Relaxed structures: Zn4SSe2Te

Shear strain was applied to Zn4SSe2Te between [100] and [010]. The strain is the decrease of the right angle between them, in hundredths of a radian. Indices refer to the conventional cell of the ordered crystal (Pmm2). On the tetragonal axes of the simpler crystal in which S and Se aren't told apart, [010] is of the type <100> and [100] is of the type <100>. Only the atoms relaxed in the strained cells.

Zn4SSe2Te (Pmm2), relaxed in HSE06 (our DFT code):
{"group": "Pmm2", "cell": {"a": 4.07, "b": 4.071, "c": 11.439}, "sites": [["S", "1b", 0, 0.5, 0.8647], ["Se", "1b", 0, 0.5, 0.3851], ["Se", "1c", 0.5, 0, 0.6314], ["Te", "1c", 0.5, 0, 0.1188], ["Zn", "1a", 0, 0, 0.5085], ["Zn", "1a", 0, 0, 0.9759], ["Zn", "1d", 0.5, 0.5, 0.2614], ["Zn", "1d", 0.5, 0.5, 0.7542]]}

Zn4SSe2Te (Pmm2), relaxed in LDA (GPAW):
{"group": "Pmm2", "cell": {"a": 3.966, "b": 3.967, "c": 11.129}, "sites": [["S", "1b", 0, 0.5, 0.8648], ["Se", "1b", 0, 0.5, 0.3849], ["Se", "1c", 0.5, 0, 0.6316], ["Te", "1c", 0.5, 0, 0.1186], ["Zn", "1a", 0, 0, 0.5086], ["Zn", "1a", 0, 0, 0.9755], ["Zn", "1d", 0.5, 0.5, 0.2612], ["Zn", "1d", 0.5, 0.5, 0.7548]]}

Zn4SSe2Te (Pmm2), relaxed in MS0 (VASP):
{"group": "Pmm2", "cell": {"a": 4.082, "b": 4.083, "c": 11.231}, "sites": [["S", "1b", 0, 0.5, 0.8652], ["Se", "1b", 0, 0.5, 0.3845], ["Se", "1c", 0.5, 0, 0.6312], ["Te", "1c", 0.5, 0, 0.1191], ["Zn", "1a", 0, 0, 0.5067], ["Zn", "1a", 0, 0, 0.9761], ["Zn", "1d", 0.5, 0.5, 0.2617], ["Zn", "1d", 0.5, 0.5, 0.7556]]}

Zn4SSe2Te (Pmm2), +1.2% shear strain between [100] and [010], relaxed in HSE06 (our DFT code):
{"group": "P2", "cell": {"a": 4.07, "b": 11.44, "c": 4.071, "beta": 90.69}, "sites": [["S", "1b", 0, 0.8647, 0.5], ["Se", "1b", 0, 0.3851, 0.5], ["Se", "1c", 0.5, 0.6314, 0], ["Te", "1c", 0.5, 0.1188, 0], ["Zn", "1a", 0, 0.5085, 0], ["Zn", "1a", 0, 0.9759, 0], ["Zn", "1d", 0.5, 0.2614, 0.5], ["Zn", "1d", 0.5, 0.7542, 0.5]]}

Zn4SSe2Te (Pmm2), +1.2% shear strain between [100] and [010], relaxed in PBEsol (our DFT code):
{"group": "P2", "cell": {"a": 4.022, "b": 11.291, "c": 4.023, "beta": 90.69}, "sites": [["S", "1b", 0, 0.8647, 0.5], ["Se", "1b", 0, 0.3851, 0.5], ["Se", "1c", 0.5, 0.6316, 0], ["Te", "1c", 0.5, 0.1186, 0], ["Zn", "1a", 0, 0.5087, 0], ["Zn", "1a", 0, 0.9753, 0], ["Zn", "1d", 0.5, 0.2615, 0.5], ["Zn", "1d", 0.5, 0.7546, 0.5]]}

Zn4SSe2Te (Pmm2), +1.2% shear strain between [100] and [010], relaxed in r2SCAN (our DFT code):
{"group": "P2", "cell": {"a": 4.048, "b": 11.359, "c": 4.049, "beta": 90.69}, "sites": [["S", "1b", 0, 0.8645, 0.5], ["Se", "1b", 0, 0.3853, 0.5], ["Se", "1c", 0.5, 0.6315, 0], ["Te", "1c", 0.5, 0.1187, 0], ["Zn", "1a", 0, 0.5087, 0], ["Zn", "1a", 0, 0.9754, 0], ["Zn", "1d", 0.5, 0.2616, 0.5], ["Zn", "1d", 0.5, 0.7543, 0.5]]}

Zn4SSe2Te (Pmm2), +1.2% shear strain between [100] and [010], relaxed in LDA (GPAW):
{"group": "P2", "cell": {"a": 3.966, "b": 11.129, "c": 3.967, "beta": 90.69}, "sites": [["S", "1b", 0, 0.8648, 0.5], ["Se", "1b", 0, 0.3849, 0.5], ["Se", "1c", 0.5, 0.6316, 0], ["Te", "1c", 0.5, 0.1186, 0], ["Zn", "1a", 0, 0.5086, 0], ["Zn", "1a", 0, 0.9755, 0], ["Zn", "1d", 0.5, 0.2612, 0.5], ["Zn", "1d", 0.5, 0.7548, 0.5]]}

Zn4SSe2Te (Pmm2), +1.2% shear strain between [100] and [010], relaxed in MS0 (VASP):
{"group": "P2", "cell": {"a": 4.082, "b": 11.227, "c": 4.084, "beta": 90.69}, "sites": [["S", "1b", 0, 0.8652, 0.5], ["Se", "1b", 0, 0.3846, 0.5], ["Se", "1c", 0.5, 0.6313, 0], ["Te", "1c", 0.5, 0.119, 0], ["Zn", "1a", 0, 0.5069, 0], ["Zn", "1a", 0, 0.976, 0], ["Zn", "1d", 0.5, 0.2615, 0.5], ["Zn", "1d", 0.5, 0.7555, 0.5]]}

Zn4SSe2Te (Pmm2), +2.4% shear strain between [100] and [010], relaxed in HSE06 (our DFT code):
{"group": "P2", "cell": {"a": 4.071, "b": 11.44, "c": 4.072, "beta": 91.38}, "sites": [["S", "1b", 0, 0.8647, 0.5], ["Se", "1b", 0, 0.3851, 0.5], ["Se", "1c", 0.5, 0.6314, 0], ["Te", "1c", 0.5, 0.1188, 0], ["Zn", "1a", 0, 0.5085, 0], ["Zn", "1a", 0, 0.9759, 0], ["Zn", "1d", 0.5, 0.2614, 0.5], ["Zn", "1d", 0.5, 0.7542, 0.5]]}

Zn4SSe2Te (Pmm2), +2.4% shear strain between [100] and [010], relaxed in PBEsol (our DFT code):
{"group": "P2", "cell": {"a": 4.022, "b": 11.291, "c": 4.023, "beta": 91.38}, "sites": [["S", "1b", 0, 0.8647, 0.5], ["Se", "1b", 0, 0.3851, 0.5], ["Se", "1c", 0.5, 0.6316, 0], ["Te", "1c", 0.5, 0.1186, 0], ["Zn", "1a", 0, 0.5087, 0], ["Zn", "1a", 0, 0.9753, 0], ["Zn", "1d", 0.5, 0.2615, 0.5], ["Zn", "1d", 0.5, 0.7546, 0.5]]}

Zn4SSe2Te (Pmm2), +2.4% shear strain between [100] and [010], relaxed in r2SCAN (our DFT code):
{"group": "P2", "cell": {"a": 4.049, "b": 11.359, "c": 4.05, "beta": 91.38}, "sites": [["S", "1b", 0, 0.8645, 0.5], ["Se", "1b", 0, 0.3853, 0.5], ["Se", "1c", 0.5, 0.6315, 0], ["Te", "1c", 0.5, 0.1187, 0], ["Zn", "1a", 0, 0.5087, 0], ["Zn", "1a", 0, 0.9754, 0], ["Zn", "1d", 0.5, 0.2616, 0.5], ["Zn", "1d", 0.5, 0.7543, 0.5]]}

Zn4SSe2Te (Pmm2), +2.4% shear strain between [100] and [010], relaxed in LDA (GPAW):
{"group": "P2", "cell": {"a": 3.966, "b": 11.129, "c": 3.967, "beta": 91.38}, "sites": [["S", "1b", 0, 0.8648, 0.5], ["Se", "1b", 0, 0.3849, 0.5], ["Se", "1c", 0.5, 0.6316, 0], ["Te", "1c", 0.5, 0.1186, 0], ["Zn", "1a", 0, 0.5086, 0], ["Zn", "1a", 0, 0.9755, 0], ["Zn", "1d", 0.5, 0.2612, 0.5], ["Zn", "1d", 0.5, 0.7548, 0.5]]}

Zn4SSe2Te (Pmm2), +2.4% shear strain between [100] and [010], relaxed in MS0 (VASP):
{"group": "P2", "cell": {"a": 4.083, "b": 11.227, "c": 4.084, "beta": 91.38}, "sites": [["S", "1b", 0, 0.8653, 0.5], ["Se", "1b", 0, 0.3845, 0.5], ["Se", "1c", 0.5, 0.6314, 0], ["Te", "1c", 0.5, 0.119, 0], ["Zn", "1a", 0, 0.5072, 0], ["Zn", "1a", 0, 0.9764, 0], ["Zn", "1d", 0.5, 0.261, 0.5], ["Zn", "1d", 0.5, 0.7553, 0.5]]}

Zn4SSe2Te (Pmm2), +3.6% shear strain between [100] and [010], relaxed in HSE06 (our DFT code):
{"group": "P2", "cell": {"a": 4.071, "b": 11.44, "c": 4.072, "beta": 92.06}, "sites": [["S", "1b", 0, 0.8647, 0.5], ["Se", "1b", 0, 0.3851, 0.5], ["Se", "1c", 0.5, 0.6314, 0], ["Te", "1c", 0.5, 0.1188, 0], ["Zn", "1a", 0, 0.5085, 0], ["Zn", "1a", 0, 0.9759, 0], ["Zn", "1d", 0.5, 0.2614, 0.5], ["Zn", "1d", 0.5, 0.7542, 0.5]]}

Zn4SSe2Te (Pmm2), +3.6% shear strain between [100] and [010], relaxed in PBEsol (our DFT code):
{"group": "P2", "cell": {"a": 4.022, "b": 11.291, "c": 4.023, "beta": 92.06}, "sites": [["S", "1b", 0, 0.8647, 0.5], ["Se", "1b", 0, 0.3851, 0.5], ["Se", "1c", 0.5, 0.6316, 0], ["Te", "1c", 0.5, 0.1186, 0], ["Zn", "1a", 0, 0.5087, 0], ["Zn", "1a", 0, 0.9753, 0], ["Zn", "1d", 0.5, 0.2615, 0.5], ["Zn", "1d", 0.5, 0.7546, 0.5]]}

Zn4SSe2Te (Pmm2), +3.6% shear strain between [100] and [010], relaxed in r2SCAN (our DFT code):
{"group": "P2", "cell": {"a": 4.049, "b": 11.359, "c": 4.05, "beta": 92.06}, "sites": [["S", "1b", 0, 0.8645, 0.5], ["Se", "1b", 0, 0.3853, 0.5], ["Se", "1c", 0.5, 0.6315, 0], ["Te", "1c", 0.5, 0.1187, 0], ["Zn", "1a", 0, 0.5087, 0], ["Zn", "1a", 0, 0.9754, 0], ["Zn", "1d", 0.5, 0.2616, 0.5], ["Zn", "1d", 0.5, 0.7543, 0.5]]}

Zn4SSe2Te (Pmm2), +3.6% shear strain between [100] and [010], relaxed in LDA (GPAW):
{"group": "P2", "cell": {"a": 3.966, "b": 11.129, "c": 3.967, "beta": 92.06}, "sites": [["S", "1b", 0, 0.8648, 0.5], ["Se", "1b", 0, 0.3849, 0.5], ["Se", "1c", 0.5, 0.6316, 0], ["Te", "1c", 0.5, 0.1186, 0], ["Zn", "1a", 0, 0.5085, 0], ["Zn", "1a", 0, 0.9755, 0], ["Zn", "1d", 0.5, 0.2612, 0.5], ["Zn", "1d", 0.5, 0.7548, 0.5]]}

Zn4SSe2Te (Pmm2), +3.6% shear strain between [100] and [010], relaxed in MS0 (VASP):
{"group": "P2", "cell": {"a": 4.083, "b": 11.227, "c": 4.084, "beta": 92.06}, "sites": [["S", "1b", 0, 0.8652, 0.5], ["Se", "1b", 0, 0.3844, 0.5], ["Se", "1c", 0.5, 0.6315, 0], ["Te", "1c", 0.5, 0.1188, 0], ["Zn", "1a", 0, 0.508, 0], ["Zn", "1a", 0, 0.9768, 0], ["Zn", "1d", 0.5, 0.2602, 0.5], ["Zn", "1d", 0.5, 0.7551, 0.5]]}
